Relaxed structures from a DFT study of interstitial Cu in LiNbO3 (R3c)

They can include metastable forms and reference structures, such as a clean host or a free molecule. Learned potentials proposed many of the starting structures, and made any amorphous part.

A periodic cell (CuLi16Nb16O48, atomic moments summing to 0.9 μB), relaxed in r2SCAN:
81
Lattice="-5.1376 -8.8986 0 -10.2753 0 0 -5.1376 -2.9662 -9.2559" pbc="T T T"
Nb -12.79 -10.406 -8.616
Li -10.303 -8.892 -8.607
Nb -10.213 -5.961 -8.585
Nb -17.93 -10.344 -8.542
Nb -15.386 -5.897 -8.521
O -14.488 -10.525 -7.667
O -9.394 -10.441 -7.678
O -14.392 -7.275 -7.666
O -11.92 -6.086 -7.673
O -14.685 -4.358 -7.657
O -11.842 -2.834 -7.664
O -6.672 -2.833 -7.664
O -17.247 -8.865 -7.591
O -12.046 -8.845 -7.635
O -9.348 -7.382 -7.599
O -6.768 -6.072 -7.614
O -9.568 -4.401 -7.636
Li -15.348 -8.877 -6.958
Li -12.799 -4.449 -6.985
Li -7.669 -4.436 -6.944
Li -10.221 -8.88 -6.507
Nb -12.757 -7.402 -6.297
Nb -10.201 -2.937 -6.323
Nb -7.685 -7.396 -6.242
Nb -5.107 -2.927 -6.24
O -16.07 -10.314 -5.353
O -13.803 -8.734 -5.361
O -13.473 -5.852 -5.382
O -8.369 -5.846 -5.368
O -6.09 -4.289 -5.354
O -13.701 -3.096 -5.384
O -8.544 -3.114 -5.359
O -10.911 -10.297 -5.304
O -8.67 -8.74 -5.285
O -16.296 -7.569 -5.344
O -11.138 -7.583 -5.295
O -11.215 -4.267 -5.326
Li -15.355 -5.914 -4.833
Li -17.948 -10.359 -4.656
Li -12.788 -10.329 -4.613
Li -10.227 -5.906 -4.641
Nb -15.355 -8.95 -4.009
Nb -12.755 -4.452 -4.02
Nb -7.706 -4.383 -3.957
Nb -10.242 -8.871 -3.837
O -6.737 -5.809 -3.071
O -4.234 -4.569 -3.109
O -11.933 -9.058 -3.002
O -6.769 -9.042 -3.034
O -14.691 -7.379 -3.048
O -9.543 -7.328 -2.986
O -11.831 -5.796 -3.037
O -9.361 -4.608 -3.05
O -12.156 -2.89 -3.02
O -6.989 -2.905 -3.019
O -9.237 -1.368 -3.047
O -4.132 -1.342 -2.998
Li -12.819 -7.42 -2.292
Li -7.661 -7.412 -2.319
Li -10.234 -2.959 -2.313
Li -5.092 -2.924 -2.301
Nb -5.105 -5.903 -1.895
Nb -2.451 -1.428 -1.679
Nb -10.231 -5.91 -1.608
Nb -7.696 -1.469 -1.577
O -13.512 -8.837 -0.7
O -8.344 -8.793 -0.728
O -11.259 -7.261 -0.713
O -6.096 -7.172 -0.685
O -13.777 -6.143 -0.724
O -8.592 -6.047 -0.686
O -5.732 -4.425 -0.68
O -10.919 -4.34 -0.743
O -8.675 -2.846 -0.717
O -3.558 -2.739 -0.708
O -6.024 -1.656 -0.704
O -11.108 -1.631 -0.705
Cu -12.869 -4.422 -0.65
Li -10.226 -8.903 -0.047
Li -15.38 -8.842 -0.024
Li -7.648 -4.411 -0.032

A periodic cell (CuLi38Nb38O114, charge +1), relaxed in r2SCAN:
191
Lattice="7.7065 10.3818 4.6279 12.8441 -1.4831 -4.6279 -5.1376 11.8649 -4.6279" pbc="T T T"
Li 7.703 10.4 -8.828
O 8.376 8.96 -7.633
O 6.141 10.526 -7.621
O 8.616 11.678 -7.627
Li 5.144 8.913 -6.937
Li 10.27 8.908 -6.931
Li 7.707 13.343 -6.938
Nb 10.279 5.94 -6.23
Nb 2.572 10.385 -6.228
Nb 7.702 10.387 -6.158
Nb 10.272 14.84 -6.231
O 12.151 3.009 -5.353
O 9.278 4.578 -5.361
O 11.953 5.749 -5.355
O 6.812 5.761 -5.359
O 4.45 7.478 -5.359
O 9.602 7.481 -5.355
O 1.571 9.024 -5.355
O 11.854 9.018 -5.363
O -0.898 10.223 -5.353
O 1.886 11.929 -5.359
O 12.165 11.929 -5.362
O 4.143 13.476 -5.358
O 9.278 13.48 -5.355
O 6.817 14.663 -5.355
O 11.951 14.657 -5.364
O 9.591 16.379 -5.356
O 11.865 17.91 -5.357
O 6.718 9.007 -5.326
O 4.242 10.198 -5.349
O 9.394 10.213 -5.329
O 7.013 11.933 -5.325
Li 10.277 2.985 -4.602
Li 2.562 7.418 -4.617
Li 7.717 7.411 -4.618
Li 12.841 7.409 -4.617
Li 0.003 11.872 -4.618
Li 5.128 11.868 -4.625
Li 10.281 11.88 -4.627
Li 7.708 16.326 -4.614
Li 12.845 16.315 -4.616
Nb 10.277 0.002 -3.932
Nb 7.699 4.442 -3.927
Nb 12.847 4.453 -3.914
Nb 0.001 8.899 -3.915
Nb 5.124 8.886 -3.914
Nb 10.298 8.899 -3.916
Nb -2.571 13.355 -3.923
Nb 2.558 13.366 -3.93
Nb 7.708 13.375 -3.916
Nb 12.864 13.357 -3.931
Nb 10.273 17.802 -3.915
Nb 15.414 17.809 -3.922
O 3.566 3.084 -3.052
O 6.122 7.522 -3.051
O 8.611 8.709 -3.059
O 5.81 10.442 -3.061
O 10.987 10.445 -3.058
O 16.041 10.474 -3.078
O -1.58 11.982 -3.059
O 3.556 11.99 -3.053
O 8.71 12.002 -3.058
O 6.024 13.188 -3.057
O 11.165 13.184 -3.05
O 3.455 17.625 -3.052
O 13.734 17.632 -3.057
O 8.618 -0.182 -3.032
O 5.829 1.547 -3.046
O 10.965 1.543 -3.044
O 8.698 3.095 -3.041
O 13.838 3.086 -3.046
O 6.029 4.27 -3.043
O 11.17 4.274 -3.044
O 3.252 5.989 -3.038
O 8.397 5.992 -3.049
O 13.538 5.988 -3.04
O 0.985 7.533 -3.039
O 11.28 7.532 -3.039
O -1.678 8.726 -3.044
O 3.448 8.716 -3.039
O 13.739 8.717 -3.041
O 0.683 10.443 -3.046
O 13.834 12.003 -3.037
O 0.888 13.175 -3.049
O 16.302 13.178 -3.039
O -1.891 14.884 -3.047
O 3.249 14.898 -3.044
O 8.395 14.909 -3.038
O 13.531 14.899 -3.05
O 0.992 16.429 -3.045
O 6.128 16.446 -3.042
O 11.268 16.441 -3.043
O 16.402 16.453 -3.047
O 8.596 17.631 -3.041
O 10.956 19.338 -3.036
Li 7.714 10.379 -2.453
Li 7.714 1.483 -2.304
Li 0 5.922 -2.303
Li 5.135 5.926 -2.299
Li 10.284 5.932 -2.304
Li 15.421 5.935 -2.301
Li 2.562 10.382 -2.315
Li 12.862 10.386 -2.301
Li -0.005 14.832 -2.304
Li 5.135 14.846 -2.311
Li 10.276 14.85 -2.302
Li 15.412 14.845 -2.302
Li 7.703 19.291 -2.303
Nb 10.322 11.909 -1.655
Nb -0.008 2.964 -1.598
Nb 5.132 2.962 -1.608
Nb 10.281 2.963 -1.609
Nb 2.568 7.403 -1.61
Nb 7.714 7.378 -1.637
Nb 12.851 7.416 -1.601
Nb 17.956 7.423 -1.601
Nb -0.008 11.868 -1.615
Nb 5.106 11.884 -1.647
Nb 15.435 11.876 -1.587
Nb 2.555 16.335 -1.618
Nb 7.706 16.33 -1.604
Nb 12.844 16.324 -1.609
Nb 5.151 20.761 -1.614
O 6.999 8.951 -0.799
O 9.33 10.474 -0.803
O 6.832 11.726 -0.795
O 1.788 0.046 -0.74
O 4.127 1.591 -0.746
O 1.68 2.788 -0.741
O 6.809 2.789 -0.729
O 4.451 4.5 -0.733
O 9.596 4.512 -0.733
O 1.571 6.047 -0.734
O 6.713 6.05 -0.733
O 11.852 6.061 -0.725
O 4.242 7.234 -0.724
O 9.379 7.245 -0.729
O 14.53 7.239 -0.73
O 17.284 8.927 -0.676
O 1.882 8.955 -0.729
O 12.174 8.963 -0.728
O 19.661 10.416 -0.682
O 4.154 10.506 -0.74
O 14.432 10.511 -0.73
O 1.672 11.682 -0.743
O 11.961 11.698 -0.736
O 17.092 11.713 -0.683
O 4.446 13.418 -0.746
O 9.595 13.4 -0.731
O 14.724 13.417 -0.731
O 1.576 14.963 -0.728
O 6.706 14.967 -0.736
O 11.851 14.958 -0.734
O 9.377 16.137 -0.72
O 4.238 16.157 -0.734
O 1.88 17.881 -0.743
O 7.018 17.873 -0.734
O 4.138 19.413 -0.738
O 1.707 20.681 -0.738
Li 2.568 4.449 0.011
Li 7.707 4.449 0.006
Li 5.143 8.888 0.013
Li 10.302 8.89 0.009
Li 15.406 8.902 0.028
Li 2.554 13.349 0.015
Li 7.711 13.382 0.002
Li 12.847 13.358 0.013
Li 5.136 17.819 0.009
Nb 7.769 10.382 0.47
Nb 5.136 5.933 0.711
Nb 10.272 5.928 0.7
Nb 2.547 10.362 0.679
Nb 12.856 10.388 0.71
Nb 10.28 14.835 0.705
Nb 5.116 14.874 0.688
O 3.458 5.753 1.58
O 5.824 7.456 1.598
O 10.944 7.486 1.579
O 3.584 9.031 1.586
O 13.839 9.025 1.585
O 8.687 9.087 1.589
O 6.13 10.141 1.573
O 11.174 10.216 1.586
O 8.336 11.861 1.597
O 6.148 13.502 1.567
O 8.606 14.626 1.584
O 5.822 16.388 1.581
Cu 5.137 11.813 1.669
Li 7.708 7.429 2.297
Li 10.275 11.874 2.302
Li 7.701 10.37 2.979

A periodic cell (CuLi38Nb38O114, charge +3, atomic moments summing to 1.9 μB), relaxed in r2SCAN:
191
Lattice="7.7065 10.3818 4.6279 12.8441 -1.4831 -4.6279 -5.1376 11.8649 -4.6279" pbc="T T T"
Li 7.723 10.343 -8.849
O 6.129 10.506 -7.666
O 8.588 11.671 -7.663
O 8.372 8.949 -7.644
Li 5.131 8.899 -6.939
Li 10.272 8.891 -6.936
Li 7.72 13.353 -6.943
Nb 10.277 5.94 -6.223
Nb 2.557 10.375 -6.231
Nb 7.715 10.384 -6.165
Nb 10.261 14.837 -6.234
O 12.147 3.02 -5.365
O 9.268 4.574 -5.368
O 6.804 5.738 -5.361
O 11.956 5.749 -5.362
O 4.445 7.472 -5.365
O 1.559 9.027 -5.358
O 6.708 9.011 -5.351
O 11.86 9.016 -5.356
O 4.237 10.199 -5.37
O 1.889 11.93 -5.371
O 12.173 11.917 -5.364
O 4.142 13.484 -5.372
O 9.28 13.48 -5.363
O 11.958 14.643 -5.357
O 6.815 14.662 -5.374
O 9.612 16.386 -5.354
O 9.596 7.474 -5.347
O -0.914 10.233 -5.343
O 9.396 10.213 -5.337
O 7.009 11.932 -5.348
O 11.888 17.94 -5.34
Li 10.268 2.976 -4.653
Li 2.553 7.429 -4.624
Li 7.702 7.418 -4.629
Li 12.839 7.413 -4.621
Li 0.011 11.877 -4.619
Li 5.124 11.87 -4.636
Li 10.281 11.872 -4.644
Li 7.708 16.317 -4.62
Li 12.841 16.308 -4.604
Nb 12.862 13.372 -3.969
Nb 10.271 0.002 -3.879
Nb 7.712 4.459 -3.911
Nb 12.845 4.464 -3.916
Nb -0.008 8.896 -3.911
Nb 5.126 8.9 -3.917
Nb 10.292 8.894 -3.909
Nb -2.566 13.335 -3.912
Nb 2.56 13.362 -3.934
Nb 7.695 13.371 -3.917
Nb 10.252 17.811 -3.902
Nb 15.423 17.791 -3.927
O 8.594 -0.16 -3.07
O 10.975 1.546 -3.075
O 8.708 3.079 -3.069
O 11.171 4.277 -3.051
O 6.126 7.536 -3.053
O 5.812 10.448 -3.066
O 10.976 10.442 -3.051
O 3.561 11.991 -3.06
O 8.709 12.009 -3.061
O 13.878 11.958 -3.073
O 0.892 13.16 -3.053
O 6.019 13.193 -3.058
O 11.186 13.174 -3.057
O 16.296 13.178 -3.057
O -1.898 14.882 -3.051
O 11.271 16.445 -3.053
O 16.406 16.442 -3.053
O 13.736 17.614 -3.055
O 10.966 19.364 -3.069
O 5.808 1.547 -3.043
O 3.541 3.095 -3.044
O 13.851 3.098 -3.05
O 6.029 4.265 -3.046
O 3.236 5.98 -3.041
O 8.396 5.997 -3.039
O 13.533 6.001 -3.047
O 0.986 7.541 -3.039
O 11.293 7.538 -3.037
O -1.689 8.712 -3.046
O 3.448 8.711 -3.045
O 8.607 8.724 -3.046
O 13.772 8.737 -3.03
O 0.682 10.438 -3.038
O 16.221 10.414 -3.041
O -1.584 11.98 -3.046
O 3.235 14.902 -3.046
O 8.378 14.915 -3.044
O 13.532 14.872 -3.045
O 0.983 16.453 -3.043
O 6.118 16.453 -3.032
O 3.453 17.623 -3.049
O 8.592 17.639 -3.029
Li 7.7 10.403 -2.451
Li 7.698 1.495 -2.321
Li 5.142 5.935 -2.322
Li 10.29 5.94 -2.309
Li 15.396 5.94 -2.304
Li -0.004 5.968 -2.318
Li 2.572 10.379 -2.333
Li 12.837 10.366 -2.316
Li -0.004 14.82 -2.326
Li 5.123 14.837 -2.325
Li 10.263 14.859 -2.339
Li 15.424 14.852 -2.298
Li 7.689 19.286 -2.303
Nb 0.071 3.068 -1.679
Nb 18.015 7.319 -1.671
Nb 10.329 11.917 -1.663
Nb 15.33 11.881 -1.653
Nb 5.13 2.954 -1.614
Nb 10.276 2.981 -1.612
Nb 2.565 7.406 -1.611
Nb 7.709 7.404 -1.626
Nb 12.853 7.415 -1.6
Nb 0.013 11.854 -1.602
Nb 5.096 11.883 -1.641
Nb 2.562 16.342 -1.623
Nb 7.689 16.319 -1.595
Nb 12.847 16.338 -1.62
Nb 5.145 20.765 -1.616
O 6.981 8.967 -0.76
O 17.333 9.013 -0.842
O 9.314 10.491 -0.784
O 17.141 11.636 -0.839
O 6.825 11.73 -0.8
O 4.441 13.416 -0.75
O 1.871 17.89 -0.753
O 1.776 0.057 -0.748
O 4.108 1.6 -0.747
O 1.651 2.793 -0.726
O 6.797 2.795 -0.728
O 4.454 4.513 -0.721
O 9.593 4.523 -0.736
O 1.567 6.043 -0.746
O 6.716 6.062 -0.734
O 11.856 6.067 -0.713
O 4.24 7.238 -0.736
O 14.544 7.229 -0.745
O 9.37 7.256 -0.726
O 1.895 8.957 -0.713
O 12.18 8.967 -0.733
O 4.157 10.502 -0.749
O 14.431 10.504 -0.734
O 1.693 11.692 -0.715
O 11.966 11.699 -0.743
O 9.589 13.399 -0.742
O 14.741 13.383 -0.716
O 1.581 14.964 -0.739
O 6.703 14.954 -0.713
O 11.837 14.953 -0.732
O 4.232 16.146 -0.719
O 9.367 16.142 -0.725
O 7.011 17.873 -0.733
O 4.128 19.414 -0.747
O 1.713 20.698 -0.744
Li 7.705 13.366 -0.062
Li 2.565 4.457 0.028
Li 7.708 4.454 0.001
Li 5.115 8.902 -0.048
Li 10.306 8.889 -0.006
Li 15.419 8.896 -0.028
Li 2.579 13.367 -0.045
Li 12.848 13.352 0.028
Li 5.139 17.818 0.005
Nb 7.764 10.415 0.467
Nb 5.119 5.911 0.675
Nb 10.269 5.934 0.7
Nb 2.567 10.356 0.679
Nb 12.835 10.376 0.71
Nb 10.317 14.839 0.66
Nb 5.107 14.862 0.686
O 8.558 14.632 1.54
O 3.475 5.772 1.59
O 5.842 7.515 1.554
O 10.915 7.505 1.58
O 3.591 9.027 1.569
O 13.83 9.025 1.582
O 8.626 9.115 1.603
O 11.152 10.21 1.575
O 6.071 10.317 1.606
O 8.354 11.884 1.578
O 6.049 13.391 1.587
O 5.821 16.352 1.594
Li 7.746 7.42 2.274
Li 10.276 11.859 2.289
Cu 5.158 11.855 2.473
Li 7.717 10.401 2.963
O 6.704 11.93 3.782

A periodic cell (CuLi38Nb38O114, atomic moments summing to 0.9 μB), relaxed in r2SCAN:
191
Lattice="7.7065 10.3818 4.6279 12.8441 -1.4831 -4.6279 -5.1376 11.8649 -4.6279" pbc="T T T"
O 8.422 8.927 -7.704
O 6.06 10.479 -7.713
O 8.628 11.733 -7.688
Li 5.11 8.876 -6.936
Li 10.281 8.889 -6.923
Li 7.723 13.397 -6.945
Nb 7.653 10.392 -6.51
Nb 2.576 10.388 -6.25
Nb 10.297 14.863 -6.276
Nb 10.279 5.94 -6.242
O 12.152 3.04 -5.366
O 9.286 4.569 -5.37
O 6.823 5.766 -5.374
O 11.96 5.763 -5.373
O 4.467 7.477 -5.373
O 9.597 7.455 -5.351
O 1.578 9.024 -5.373
O 11.852 9.037 -5.357
O -0.873 10.209 -5.364
O 4.242 10.214 -5.365
O 1.888 11.931 -5.371
O 12.224 11.946 -5.409
O 4.154 13.468 -5.375
O 9.261 13.497 -5.403
O 6.81 14.638 -5.366
O 11.951 14.656 -5.357
O 9.594 16.384 -5.375
O 11.852 17.915 -5.362
O 6.725 9.072 -5.306
O 9.301 10.125 -5.334
Cu 10.278 11.819 -5.301
O 7.076 11.868 -5.321
Li 7.709 7.435 -4.66
Li 5.156 11.874 -4.664
Li 10.276 2.989 -4.632
Li 2.579 7.424 -4.629
Li 12.848 7.419 -4.625
Li 0.024 11.866 -4.646
Li 7.713 16.301 -4.641
Li 12.841 16.314 -4.63
Nb 10.228 0.047 -3.972
Nb 5.173 8.889 -3.956
Li 7.698 10.362 -4.009
Nb -2.518 13.371 -3.972
Nb 15.407 17.751 -3.96
Nb 7.721 4.468 -3.934
Nb 12.853 4.469 -3.942
Nb 0.003 8.875 -3.945
Nb 10.297 8.943 -3.933
Nb 2.591 13.337 -3.946
Nb 7.699 13.321 -3.931
Nb 12.812 13.355 -3.925
Nb 10.268 17.798 -3.934
O 8.561 -0.167 -3.066
O 5.832 1.554 -3.062
O 3.568 3.094 -3.053
O 8.707 3.096 -3.062
O 13.844 3.108 -3.063
O 6.041 4.288 -3.059
O 11.177 4.272 -3.051
O 3.256 5.992 -3.059
O 8.402 6.011 -3.058
O 13.525 6.008 -3.059
O 0.999 7.535 -3.059
O -1.668 8.722 -3.051
O 3.474 8.723 -3.055
O 13.732 8.732 -3.06
O 0.693 10.43 -3.053
O 5.919 10.435 -3.05
O 16.092 10.444 -3.06
O -1.576 11.986 -3.057
O 3.584 11.971 -3.069
O 13.822 11.988 -3.058
O 0.909 13.163 -3.073
O 6.026 13.186 -3.058
O 16.304 13.172 -3.063
O -1.858 14.934 -3.09
O 3.258 14.884 -3.051
O 8.402 14.874 -3.057
O 13.534 14.892 -3.059
O 0.999 16.434 -3.059
O 6.133 16.43 -3.058
O 11.269 16.44 -3.052
O 16.417 16.416 -3.064
O 3.47 17.619 -3.058
O 8.594 17.612 -3.06
O 13.744 17.625 -3.055
O 10.949 19.342 -3.055
O 10.968 1.53 -3.047
O 6.13 7.527 -3.044
O 11.253 7.542 -3.045
O 8.571 8.812 -3.034
O 10.991 10.419 -2.982
O 8.601 11.902 -2.993
O 11.165 13.201 -3.009
Li 7.708 1.493 -2.318
Li 0.013 5.943 -2.314
Li 5.138 5.938 -2.318
Li 10.284 5.94 -2.319
Li 15.402 5.951 -2.315
Li 2.601 10.365 -2.33
Li 12.854 10.381 -2.292
Li 0.025 14.826 -2.332
Li 5.145 14.828 -2.317
Li 10.269 14.844 -2.306
Li 15.421 14.827 -2.319
Li 7.719 19.273 -2.32
Li 7.717 10.393 -1.913
Nb 0.04 11.833 -1.658
Nb -0.004 2.988 -1.611
Nb 5.163 2.987 -1.627
Nb 10.282 2.979 -1.622
Nb 2.593 7.432 -1.628
Nb 7.719 7.432 -1.62
Nb 12.827 7.425 -1.619
Nb 17.974 7.418 -1.606
Nb 5.142 11.862 -1.614
Nb 10.275 11.869 -1.629
Nb 15.386 11.876 -1.633
Nb 2.581 16.295 -1.625
Nb 7.714 16.295 -1.63
Nb 12.848 16.304 -1.621
Nb 5.158 20.757 -1.607
O 17.279 8.963 -0.751
O 4.154 10.493 -0.754
O 14.408 10.511 -0.751
O 1.901 0.065 -0.746
O 4.178 1.61 -0.747
O 1.677 2.799 -0.742
O 6.835 2.795 -0.745
O 4.468 4.519 -0.745
O 9.594 4.513 -0.742
O 11.854 6.049 -0.741
O 1.581 6.068 -0.749
O 6.732 6.07 -0.734
O 4.261 7.245 -0.743
O 9.392 7.245 -0.743
O 14.51 7.243 -0.741
O 1.887 8.963 -0.746
O 7.04 8.962 -0.703
O 12.157 8.965 -0.732
O 9.278 10.526 -0.691
O 19.554 10.514 -0.742
O 1.695 11.689 -0.746
O 6.802 11.683 -0.695
O 11.934 11.698 -0.722
O 17.078 11.704 -0.749
O 4.456 13.398 -0.745
O 9.59 13.411 -0.739
O 14.726 13.417 -0.745
O 6.716 14.94 -0.748
O 1.588 14.964 -0.73
O 11.858 14.952 -0.738
O 4.256 16.134 -0.747
O 9.388 16.136 -0.748
O 7.032 17.847 -0.741
O 1.885 17.857 -0.75
O 4.159 19.395 -0.737
O 1.679 20.591 -0.741
Li 2.574 4.465 -0.026
Li 7.717 4.453 0.001
Li 5.147 8.905 0.003
Li 10.28 8.911 -0.003
Li 15.392 8.898 0
Li 2.57 13.355 -0.002
Li 7.708 13.35 0
Li 12.844 13.352 0.003
Li 5.151 17.786 -0.002
Nb 5.156 5.942 0.696
Nb 10.284 5.935 0.697
Nb 2.565 10.381 0.698
Nb 12.84 10.389 0.705
Nb 5.145 14.834 0.699
Nb 10.274 14.829 0.695
Nb 7.717 10.387 0.765
O 3.469 5.785 1.572
O 5.829 7.483 1.576
O 10.972 7.477 1.575
O 3.565 9.02 1.571
O 8.701 9.005 1.6
O 13.824 9.02 1.574
O 6.024 10.219 1.598
O 11.166 10.212 1.581
O 8.408 11.934 1.599
O 6.131 13.466 1.572
O 8.597 14.659 1.573
O 5.837 16.366 1.57
Li 7.71 7.41 2.308
Li 5.13 11.876 2.298
Li 10.287 11.875 2.297
Li 7.71 10.392 4.477

A periodic cell (CuLi38Nb38O114, charge +2, atomic moments summing to 1 μB), relaxed in r2SCAN:
191
Lattice="7.7065 10.3818 4.6279 12.8441 -1.4831 -4.6279 -5.1376 11.8649 -4.6279" pbc="T T T"
O 8.42 8.959 -7.715
O 6.099 10.483 -7.732
O 8.589 11.72 -7.736
Li 10.292 8.905 -6.978
Li 7.707 13.353 -6.955
Li 5.116 8.891 -6.94
Nb 7.657 10.399 -6.468
Nb 10.3 5.919 -6.253
Nb 2.569 10.377 -6.234
Nb 10.291 14.841 -6.246
O 12.165 3.046 -5.356
O 9.29 4.589 -5.36
O 6.818 5.755 -5.361
O 4.48 7.491 -5.353
O 9.578 7.505 -5.378
O 1.585 9.014 -5.359
O 11.832 9.039 -5.367
O -0.874 10.201 -5.36
O 4.253 10.205 -5.364
O 9.304 10.264 -5.351
O 1.895 11.922 -5.365
O 7.059 11.872 -5.351
O 12.216 11.933 -5.406
O 4.157 13.465 -5.368
O 6.844 14.617 -5.382
O 11.959 14.661 -5.364
O 11.834 17.904 -5.36
O 11.95 5.773 -5.346
O 6.758 9.1 -5.346
O 9.357 13.379 -5.348
O 9.585 16.345 -5.349
Li 7.673 7.418 -4.662
Li 5.13 11.861 -4.65
Li 10.283 2.989 -4.63
Li 2.572 7.412 -4.621
Li 12.866 7.425 -4.625
Cu 10.281 11.836 -4.574
Li 0.015 11.864 -4.641
Li 7.701 16.321 -4.628
Li 12.84 16.327 -4.625
Nb 10.231 0.046 -3.97
Nb 10.256 8.824 -3.982
Li 7.704 10.384 -3.963
Nb -2.529 13.356 -3.953
Nb 12.852 4.446 -3.909
Nb 7.713 4.47 -3.922
Nb 0.007 8.89 -3.924
Nb 5.126 8.902 -3.924
Nb 2.584 13.339 -3.93
Nb 7.653 13.378 -3.926
Nb 12.881 13.373 -3.946
Nb 10.282 17.792 -3.909
Nb 15.409 17.768 -3.945
O 10.909 10.516 -3.187
O 8.593 -0.173 -3.054
O 5.818 1.545 -3.062
O 10.963 1.532 -3.05
O 3.569 3.096 -3.055
O 3.26 6.004 -3.053
O 8.403 6.022 -3.062
O 6.14 7.548 -3.059
O 13.723 8.717 -3.058
O 8.57 8.826 -3.058
O 5.921 10.435 -3.054
O -1.579 11.99 -3.051
O 3.588 11.97 -3.059
O 0.907 13.158 -3.064
O 11.134 13.154 -3.112
O 16.306 13.176 -3.053
O -1.874 14.886 -3.052
O 8.4 14.871 -3.051
O 0.998 16.434 -3.05
O 6.141 16.432 -3.057
O 3.466 17.618 -3.05
O 8.714 3.096 -3.048
O 13.838 3.084 -3.021
O 6.047 4.286 -3.035
O 11.174 4.271 -3.04
O 13.519 6.001 -3.041
O 1.006 7.536 -3.043
O 11.237 7.555 -3.031
O -1.668 8.727 -3.044
O 3.476 8.74 -3.032
O 0.697 10.438 -3.05
O 16.09 10.443 -3.049
O 8.569 11.926 -3.008
O 13.826 11.994 -3.047
O 6.008 13.192 -3.045
O 3.257 14.881 -3.041
O 13.538 14.887 -3.041
O 11.282 16.429 -3.042
O 16.408 16.438 -3.046
O 8.599 17.608 -3.049
O 13.747 17.623 -3.038
O 10.958 19.333 -3.04
Li 7.698 1.489 -2.312
Li 0.011 5.935 -2.306
Li 5.138 5.943 -2.306
Li 10.276 5.923 -2.288
Li 15.411 5.929 -2.31
Li 2.579 10.381 -2.302
Li 12.824 10.386 -2.342
Li 0.015 14.818 -2.323
Li 5.137 14.848 -2.295
Li 10.286 14.83 -2.321
Li 15.427 14.835 -2.294
Li 7.715 19.277 -2.311
Li 7.69 10.395 -1.896
Nb 0.012 2.984 -1.599
Nb 5.152 2.977 -1.621
Nb 10.268 2.967 -1.622
Nb 2.57 7.411 -1.596
Nb 7.706 7.42 -1.611
Nb 12.863 7.42 -1.596
Nb 17.966 7.41 -1.595
Nb 0.032 11.846 -1.638
Nb 5.131 11.859 -1.601
Nb 10.256 11.866 -1.597
Nb 15.39 11.871 -1.621
Nb 2.588 16.315 -1.627
Nb 7.712 16.316 -1.605
Nb 12.844 16.317 -1.604
Nb 5.155 20.757 -1.602
O 1.9 0.062 -0.75
O 12.154 8.972 -0.757
O 11.935 11.682 -0.764
O 4.149 1.607 -0.742
O 1.689 2.808 -0.74
O 6.823 2.78 -0.737
O 4.467 4.508 -0.733
O 9.604 4.499 -0.732
O 1.58 6.054 -0.716
O 6.723 6.067 -0.73
O 11.851 6.06 -0.739
O 4.251 7.232 -0.732
O 9.384 7.239 -0.746
O 14.524 7.234 -0.72
O 1.892 8.959 -0.734
O 7.041 8.956 -0.701
O 17.277 8.958 -0.74
O 4.152 10.495 -0.734
O 9.287 10.507 -0.706
O 14.418 10.509 -0.74
O 19.554 10.517 -0.748
O 1.69 11.68 -0.738
O 6.8 11.677 -0.697
O 17.092 11.699 -0.742
O 4.462 13.398 -0.725
O 9.589 13.407 -0.745
O 14.738 13.414 -0.727
O 11.855 14.946 -0.744
O 1.58 14.959 -0.724
O 6.712 14.955 -0.736
O 4.251 16.138 -0.738
O 9.391 16.134 -0.741
O 1.89 17.856 -0.736
O 7.03 17.855 -0.727
O 4.156 19.394 -0.736
O 1.669 20.582 -0.738
Li 7.712 4.446 0.004
Li 2.581 4.451 0.002
Li 5.144 8.893 0.007
Li 10.281 8.896 0.006
Li 15.406 8.898 0.009
Li 2.578 13.342 0.004
Li 7.7 13.35 0.008
Li 12.844 13.345 -0.014
Li 5.145 17.801 -0.001
Nb 5.144 5.932 0.707
Nb 10.287 5.937 0.705
Nb 2.568 10.377 0.713
Nb 12.843 10.375 0.704
Nb 5.141 14.827 0.706
Nb 10.28 14.843 0.709
Nb 7.702 10.38 0.778
O 3.461 5.739 1.595
O 5.813 7.471 1.586
O 10.969 7.476 1.576
O 3.557 9.013 1.583
O 8.698 9.006 1.601
O 13.84 9.018 1.577
O 6.017 10.21 1.607
O 11.169 10.201 1.571
O 8.405 11.93 1.599
O 6.139 13.481 1.579
O 8.603 14.661 1.577
O 5.821 16.385 1.592
Li 7.704 7.413 2.314
Li 5.136 11.875 2.303
Li 10.29 11.87 2.307
Li 7.714 10.39 4.508
